Crystal record: TaV2MoO6 (R3)

The starting structure is that of V3MoO6 (R3), with 1/3 of the V replaced by Ta in one ordered arrangement.

How was it computed?
We optimised the atoms and lattice with plane-wave PBE in VASP, keeping the symmetry. For comparison we relaxed it with the machine-learned potential CHGNet 0.3.0.

Computing times, on virtual CPUs of a shared server
Method | k-points | One run
PBE (VASP) | 8×8×8 | 2 min on 16 CPUs
r2SCAN (VASP) | 8×8×8 | 29 min on 16 CPUs
CHGNet 0.3.0 | n/a | under 1 s on 1 CPU
One run is the wall time to compute the 10-atom cell from scratch, at fixed geometry with those k-points, plus any analysis of its bands, orbitals and charges, which differs between methods.

PBE often misses the gap of magnetic compounds like this one. The density of states is a broadened average over interpolated bands, and can be 20% or more from the value at the Fermi level itself. Bulk TaV2MoO6 was computed with parallel spins. At its relaxed geometry under PBE, one antiparallel start ends within 15 meV per magnetic atom, so the true order is left open.

Where are the atoms?
data_TaV2MoO6
_symmetry_space_group_name_H-M 'R3'
_symmetry_Int_Tables_number 146
_cell_length_a 4.896
_cell_length_b 4.896
_cell_length_c 15.342
_cell_angle_alpha 90
_cell_angle_beta 90
_cell_angle_gamma 120
loop_
_atom_site_label
_atom_site_fract_x
_atom_site_fract_y
_atom_site_fract_z
O1 0.661 0 0.0791
O2 0.0112 0.3281 0.2542
V1 0 0 0.3387
V2 0 0 0.663
Mo1 0 0 0.839
Ta1 0 0 0.1595

What does the calculation predict?
Formation energy (eV/atom): PBE gives −2.121
Spin moment per atom (μB): PBE gives 0.31
Volume per atom (Å³): PBE gives 10.62, CHGNet 0.3.0 gives 12.04
Bulk modulus (GPa): CHGNet 0.3.0 gives 102
Density of states at E_F (states/eV per atom): PBE gives 0.45

It has no band gap in PBE, and the states at the Fermi level are mainly V d and Mo d.

What is known of its stability?
At 0 K, CHGNet 0.3.0 finds no imaginary vibration in a supercell of 80 atoms.